Ag4V3CoO8 (C2/m)

The starting structure is that of Li4Fe3CoO8 (C2/m), with Fe replaced by V, and Li replaced by Ag.

VASP relaxed the atoms and the lattice in PBE+U, with PBE PAW potentials (O, V_pv, Co, Ag), a 520 eV cutoff, Gaussian smearing of 0.05 eV, U = 3.25 eV on V d, U = 3.32 eV on Co d and 4×4×5 k-points along the computed cell's own vectors. r2SCAN was run once at that geometry, with no U, from the same starting spins. The spins are collinear and spin–orbit coupling is left out, so no moment has an orbital part. An atom's moment is the part within a sphere round it, so the atoms' moments needn't add up to the cell's. In a test, such moments on V to Ni lay typically 0.2 to 0.4 μB from measured ordered moments. In a test, a search of spin orders like the one below ended with antiparallel spins for three in four known antiferromagnets, and with parallel ones for seven in eight ferromagnets.

Computing times, on virtual CPUs of a shared Intel Xeon server
Method | k-points | Work | Runs | Total CPU time
PBE+U (VASP) | 4×4×5 | 1 cell of 16 atoms, relaxed | 43 | 39 h
r2SCAN (VASP) | 4×4×5 | 1 cell of 16 atoms, fixed geometry | 1 | 2 h
A total includes any relaxation, mostly from another method's geometry, and further runs for band edges, spin states, other properties or references, whose cells and meshes can differ.

The atoms moved far, or the cell changed much in shape, as it relaxed. So its bonds may not be those of the starting structure. The PBE+U formation energy is against the pure elements, each relaxed by the same method but with no U on V or Co. It includes the fitted corrections of Wang et al. (2021) that the Materials Project uses: −0.687 eV for each O, −1.700 eV for each V and −1.638 eV for each Co. In a test on known compounds, such values lay typically 0.05 eV per atom from measured enthalpies, and over 0.18 in one case of ten. It doesn't show whether the crystal is stable against other compounds.

The crystal is monoclinic, C2/m (No. 12), with a = 12.884 Å, b = 6.175 Å, c = 5.366 Å, β = 105.0°. These and the sites are of the conventional cell, and the computed one has 16 atoms.

Element | Site | Position | Spin moment in PBE+U (μB) | Spin moment in r2SCAN (μB)
O | 8j | 0.4182, 0.2326, 0.1105 | 0.02 | 0.00
O | 4i | 0.5806, 0, 0.3760 | −0.02 | −0.02
O | 4i | 0.0812, 0, 0.3905 | 0.02 | 0.00
V | 4h | 0, 0.2482, 1/2 | 1.88 | 1.77
V | 2b | 0, 1/2, 0 | 1.09 | 1.28
Co | 2a | 0, 0, 0 | 2.71 | 2.63
Ag | 4i | 0.2495, 0, 0.5041 | 0.01 | 0.02
Ag | 4e | 1/4, 1/4, 0 | 0.02 | 0.03

Net spin moment of the 16-atom cell: PBE+U gives 8.00 μB, r2SCAN gives 8.00 μB
Formation energy: PBE+U gives −1.591 eV/atom
Volume: PBE+U gives 12.89 Å³ per atom

In PBE+U the state given has parallel spins, and a gap at the computed k-points. Its spins started with sizes of 3 μB on V and 4 μB on Co. The crystal was first relaxed from a start with parallel spins, and two other patterns of signs were then tried at that geometry. The first state is the one given. The nearest other had antiparallel spins that don't cancel, with a net moment of 2.00 μB for this cell, and lay 6 meV per atom of Co or V above it. So small a difference leaves the true order open. The same was done from low starting moments on Co, which ended 15 meV per atom higher, with no moment on Co. The relaxation kept the symmetry of the atoms and their starting spins. Any distortions of under 0.02 Å were then averaged out.